Crystal record: Rb2NbSeBr3F2 (Fmm2)

Rb2NbSeBr3F2 was built from Rb2NbSeCl5 (I4mm) by replacing 60% of the Cl by Br in an ordered pattern, then replacing Cl by F.

How was it computed?
Our DFT code relaxed the cell in r2SCAN, with our DFT code's soft PAW datasets, plane waves to 500 eV, Gaussian smearing of 0.02 eV. A copy was also relaxed with the hybrid HSE06 (VASP) and PBEsol (our DFT code).

Computing times, on virtual CPUs of a shared AMD EPYC server
Method | k-points | One run
r2SCAN (our DFT code) | 5×5×5 | 88 s on 1 CPU
PBEsol (our DFT code) | 5×5×5 | 45 s on 1 CPU
mBEEF (VASP) | 5×5×5 | not given
r2SCAN+D3(BJ)-ATM (our DFT code) | 5×5×5 | 1.9 min on 2 CPUs
HISS (our DFT code) | 2×2×2 | 66 s on 1 CPU
HSE06 (VASP) | 2×2×2 | not given
One run is the wall time to compute the 9-atom cell from scratch, at fixed geometry with those k-points, plus any analysis of its bands, orbitals and charges, which differs between methods. Semilocal runs correct the energies, forces and stresses of HISS (our DFT code) and HSE06 (VASP) for a coarse k-mesh, and a single run's time leaves them out.

A machine-learned potential finds that this structure, once disturbed, distorts and gains at least 12 meV per atom. The formation energy's elemental references include the Br2 molecule. The HSE06 k-mesh is coarse, which can put its gap about 0.05 eV off.

Where are the atoms?
The crystal is orthorhombic, Fmm2 (No. 42), with a = 9.520 Å, b = 10.509 Å, c = 10.966 Å. Its sites are Br 4a (0, 0, 0.5141), 8c (0, 0.2533, 0.2500); F 8d (0.304, 0, 0.2446); Se 4a (0, 0, 0.9882); Rb 8b (1/4, 1/4, 0.0060); Nb 4a (0, 0, 0.7743).

What does the calculation predict?
Property | Method and value
Band gap (eV) | r2SCAN gives 1.96, HSE06 gives 2.69, PBEsol gives 1.62
Formation energy (eV/atom) | r2SCAN gives −2.107, HSE06 gives −1.987, PBEsol gives −1.892
Volume per atom (Å³) | r2SCAN gives 30.47, HSE06 gives 31.77, PBEsol gives 29.46
Harmonic-mean electron mass (m_e) | r2SCAN gives 1.916, HSE06 gives 1.877, PBEsol gives 1.641

In r2SCAN the gap is indirect; the valence edge is mainly Br p and Se p; the conduction edge is mainly Nb d and Se p. LDA in the program GPAW disagrees on the volume per atom, giving 26.49 Å³.

What is known of its stability?
At 0 K, r2SCAN finds it unstable, with imaginary vibration at the zone centre (down to 26i cm⁻¹).